Relaxed structures: WCo3

In WCo3, one Co atom in 18 was replaced by Sn or Sb. All runs used one cell of 24 atoms, in which the atoms and the lattice relaxed.

Sn substituting for Co in WCo3 (P63/mmc), 1 in 18, spin-polarized, relaxed in r2SCAN:
24
Lattice="5.1517 0 4.1762 -2.5759 4.3833 4.1762 -2.5759 -4.3833 4.1762" pbc="T T T"
Co 0.013 -1.418 3.131
Co -1.243 0.736 3.144
Co 1.233 0.726 3.127
W -0.012 -3.025 5.108
Co -2.576 -2.955 5.22
Co -1.29 -0.738 5.17
Co 1.297 -0.746 5.162
Co 3.911 -0.734 5.21
W -2.576 1.433 5.22
Co 0.005 1.416 5.226
Co -1.335 3.649 5.23
W 2.588 1.358 5.332
Co 1.342 -3.657 7.314
W -2.721 -1.45 7.324
W 2.721 -1.45 7.293
Sn 0 -1.346 7.308
Co -3.909 0.736 7.297
Co -1.314 0.802 7.284
Co 1.314 0.802 7.332
W 0 2.967 7.308
Co 2.563 2.965 7.31
Co 1.29 -0.738 9.447
Co -0.005 1.416 9.39
Co -1.297 -0.746 9.455

Sn substituting for Co in WCo3 (P63/mmc), 1 in 18, spin-polarized, relaxed in PBEsol:
24
Lattice="5.1406 0 4.1013 -2.5713 4.3835 4.1026 -2.5713 -4.3835 4.1026" pbc="T T T"
Co 0.014 -1.412 3.081
Co -1.216 0.711 3.096
Co 1.232 0.733 3.073
W -0.012 -3.021 4.996
Co -2.572 -2.95 5.128
Co -1.291 -0.73 5.085
Co 1.291 -0.729 5.074
Co 3.912 -0.709 5.11
Co 0.006 1.413 5.13
W -2.572 1.454 5.128
Co -1.344 3.674 5.145
W 2.581 1.363 5.259
Co 1.337 -3.65 7.182
W -2.722 -1.465 7.204
W 2.72 -1.465 7.154
Sn -0.001 -1.358 7.179
Co -3.927 0.711 7.16
Co -1.3 0.778 7.152
Co 1.298 0.778 7.206
W -0.001 2.948 7.179
Co 2.555 2.972 7.174
Co -0.009 1.413 9.227
Co -1.294 -0.729 9.284
Co 1.288 -0.73 9.273

Sb substituting for Co in WCo3 (P63/mmc), 1 in 18, spin-polarized, relaxed in r2SCAN:
24
Lattice="5.1492 0 4.1741 -2.5754 4.3914 4.1752 -2.5754 -4.3914 4.1752" pbc="T T T"
Co 0.015 -1.419 3.132
Co -1.245 0.735 3.146
Co 1.233 0.726 3.129
W -0.017 -3.032 5.106
Co -2.576 -2.958 5.219
Co -1.293 -0.741 5.176
Co 1.298 -0.749 5.167
Co 3.907 -0.736 5.209
W -2.576 1.444 5.219
Co 0.004 1.424 5.224
Co -1.333 3.656 5.228
W 2.591 1.359 5.331
Co 1.341 -3.665 7.308
W -2.723 -1.458 7.321
W 2.721 -1.458 7.291
Sb -0.001 -1.34 7.306
Co -3.907 0.735 7.292
Co -1.31 0.801 7.284
Co 1.309 0.801 7.327
W -0.001 2.971 7.306
Co 2.559 2.973 7.305
Co -1.299 -0.749 9.445
Co 1.291 -0.741 9.436
Co -0.006 1.424 9.387

Sb substituting for Co in WCo3 (P63/mmc), 1 in 18, spin-polarized, relaxed in PBEsol:
24
Lattice="5.1366 0 4.1022 -2.5713 4.3843 4.1059 -2.5713 -4.3843 4.1059" pbc="T T T"
Co 0.018 -1.407 3.082
Co -1.22 0.707 3.103
Co 1.236 0.737 3.08
W -0.017 -3.02 4.997
Co -2.572 -2.953 5.132
Co -1.293 -0.734 5.097
Co 1.288 -0.73 5.083
Co 3.908 -0.709 5.112
Co 0.004 1.417 5.132
W -2.572 1.461 5.132
Co -1.344 3.675 5.148
W 2.582 1.365 5.264
Co 1.329 -3.647 7.18
W -2.73 -1.474 7.21
W 2.723 -1.474 7.156
Sb -0.003 -1.346 7.183
Co -3.924 0.707 7.161
Co -1.302 0.776 7.158
Co 1.295 0.776 7.208
W -0.004 2.945 7.183
Co 2.547 2.978 7.178
Co -0.011 1.417 9.235
Co -1.295 -0.73 9.283
Co 1.286 -0.734 9.269
